Relaxed structures: LaSe

In LaSe, a fraction x of the Se atoms was replaced by O. Every composition used one cell of 8 atoms with 4 of these sites, and the atoms and the lattice relaxed.

LaSe (Fm-3m), relaxed in optPBE-vdW (VASP):
{"group": "Fm-3m", "cell": {"a": 6.131}, "sites": [["La", "4a", 0, 0, 0], ["Se", "4b", 0, 0, 0.5]]}

LaSe (Fm-3m), relaxed in WC (SIESTA):
{"group": "Fm-3m", "cell": {"a": 6.059}, "sites": [["La", "4a", 0, 0, 0], ["Se", "4b", 0, 0, 0.5]]}

La4Se3O (Pm-3m), unstable to distortion according to a learned potential, relaxed in LDA (Quantum ESPRESSO):
{"group": "Pm-3m", "cell": {"a": 5.817}, "sites": [["La", "1a", 0, 0, 0], ["La", "3c", 0, 0.5, 0.5], ["O", "1b", 0.5, 0.5, 0.5], ["Se", "3d", 0, 0, 0.5]]}

La4Se3O (Pm-3m), unstable to distortion according to a learned potential, relaxed in r2SCAN (VASP):
{"group": "Pm-3m", "cell": {"a": 5.932}, "sites": [["La", "1a", 0, 0, 0], ["La", "3c", 0, 0.5, 0.5], ["O", "1b", 0.5, 0.5, 0.5], ["Se", "3d", 0, 0, 0.5]]}

La2SeO (P4/mmm), relaxed in PBEsol (VASP):
{"group": "P4/mmm", "cell": {"a": 4.002, "c": 5.666}, "sites": [["La", "1a", 0, 0, 0], ["La", "1d", 0.5, 0.5, 0.5], ["O", "1b", 0, 0, 0.5], ["Se", "1c", 0.5, 0.5, 0]]}

La2SeO (P4/mmm), relaxed in LDA (Quantum ESPRESSO):
{"group": "P4/mmm", "cell": {"a": 3.973, "c": 5.626}, "sites": [["La", "1a", 0, 0, 0], ["La", "1d", 0.5, 0.5, 0.5], ["O", "1b", 0, 0, 0.5], ["Se", "1c", 0.5, 0.5, 0]]}

La2SeO (P4/mmm), relaxed in r2SCAN (VASP):
{"group": "P4/mmm", "cell": {"a": 4.049, "c": 5.728}, "sites": [["La", "1a", 0, 0, 0], ["La", "1d", 0.5, 0.5, 0.5], ["O", "1b", 0, 0, 0.5], ["Se", "1c", 0.5, 0.5, 0]]}

La4SeO3 (Pm-3m), relaxed in optPBE-vdW (VASP):
{"group": "Pm-3m", "cell": {"a": 5.503}, "sites": [["La", "1b", 0.5, 0.5, 0.5], ["La", "3d", 0, 0, 0.5], ["O", "3c", 0, 0.5, 0.5], ["Se", "1a", 0, 0, 0]]}

La4SeO3 (Pm-3m), relaxed in LDA (Quantum ESPRESSO):
{"group": "Pm-3m", "cell": {"a": 5.375}, "sites": [["La", "1b", 0.5, 0.5, 0.5], ["La", "3d", 0, 0, 0.5], ["O", "3c", 0, 0.5, 0.5], ["Se", "1a", 0, 0, 0]]}

La4SeO3 (Pm-3m), relaxed in r2SCAN (VASP):
{"group": "Pm-3m", "cell": {"a": 5.47}, "sites": [["La", "1b", 0.5, 0.5, 0.5], ["La", "3d", 0, 0, 0.5], ["O", "3c", 0, 0.5, 0.5], ["Se", "1a", 0, 0, 0]]}

La4SeO3 (Pm-3m), relaxed in WC (SIESTA):
{"group": "Pm-3m", "cell": {"a": 5.434}, "sites": [["La", "1b", 0.5, 0.5, 0.5], ["La", "3d", 0, 0, 0.5], ["O", "3c", 0, 0.5, 0.5], ["Se", "1a", 0, 0, 0]]}

LaO (Fm-3m), relaxed in PBEsol (VASP):
{"group": "Fm-3m", "cell": {"a": 5.091}, "sites": [["La", "4a", 0, 0, 0], ["O", "4b", 0, 0, 0.5]]}

LaO (Fm-3m), relaxed in optPBE-vdW (VASP):
{"group": "Fm-3m", "cell": {"a": 5.175}, "sites": [["La", "4a", 0, 0, 0], ["O", "4b", 0, 0, 0.5]]}

LaO (Fm-3m), relaxed in LDA (Quantum ESPRESSO):
{"group": "Fm-3m", "cell": {"a": 5.06}, "sites": [["La", "4a", 0, 0, 0], ["O", "4b", 0, 0, 0.5]]}

LaO (Fm-3m), relaxed in WC (SIESTA):
{"group": "Fm-3m", "cell": {"a": 5.115}, "sites": [["La", "4a", 0, 0, 0], ["O", "4b", 0, 0, 0.5]]}
